Computed properties of TiMoSe2Te2 (P-6m2)

This crystal was derived from WMoSe2Te2 (P-6m2; itself made from MoTe2 by substitution) by replacing W by Ti.

Method
VASP relaxed the cell in rev-vdW-DF2, with PBE PAW potentials (Ti_sv, Se, Mo_sv, Te), a 500 eV cutoff, Gaussian smearing of 0.1 eV. That geometry also served for r2SCAN+rVV10 (VASP).

Computing times, on virtual CPUs of a shared server
Method | k-points | One run
rev-vdW-DF2 (VASP) | 14×14×3 | 2.6 min on 2 CPUs
r2SCAN+rVV10 (VASP) | 14×14×3 | 7.5 min on 2 CPUs
One run is the wall time to compute the 6-atom cell from scratch, at fixed geometry with those k-points, plus any analysis of its bands, orbitals and charges, which differs between methods.

The density of states is a broadened average over interpolated bands, and can be 20% or more from the value at the Fermi level itself.

Structure
Hexagonal, P-6m2 (No. 187), with a = 3.455 Å, c = 13.585 Å
Se 2i (2/3, 1/3, 0.3802)
Mo 1b (0, 0, 1/2)
Te 2g (0, 0, 0.1393)
Ti 1e (2/3, 1/3, 0)

Properties
Property | rev-vdW-DF2 | r2SCAN+rVV10
Formation energy (eV/atom) | −0.572 | n/a
Volume per atom (Å³) | 23.40 | n/a
Density of states at E_F (states/eV per atom) | 0.45 | 0.33

It has no band gap in rev-vdW-DF2, and the states at the Fermi level are mainly Ti d and Te p.